Relaxed structures: ZrTiO4

In ZrTiO4, a fraction x of the Zr atoms was replaced by Hf. Every composition used one cell of 12 atoms with 2 of these sites, and the atoms and the lattice relaxed.

HfTiO4 (P2/c), relaxed in PBEsol (GPAW) (doubtful):
{"group": "P2/c", "cell": {"a": 5.48, "b": 5.493, "c": 5.739, "beta": 118.18}, "sites": [["Hf", "2e", 0, 0.3693, 0.25], ["O", "4g", 0.2141, 0.3668, 0.6643], ["O", "4g", 0.305, 0.115, 0.346], ["Ti", "2f", 0.5, 0.121, 0.75]]}
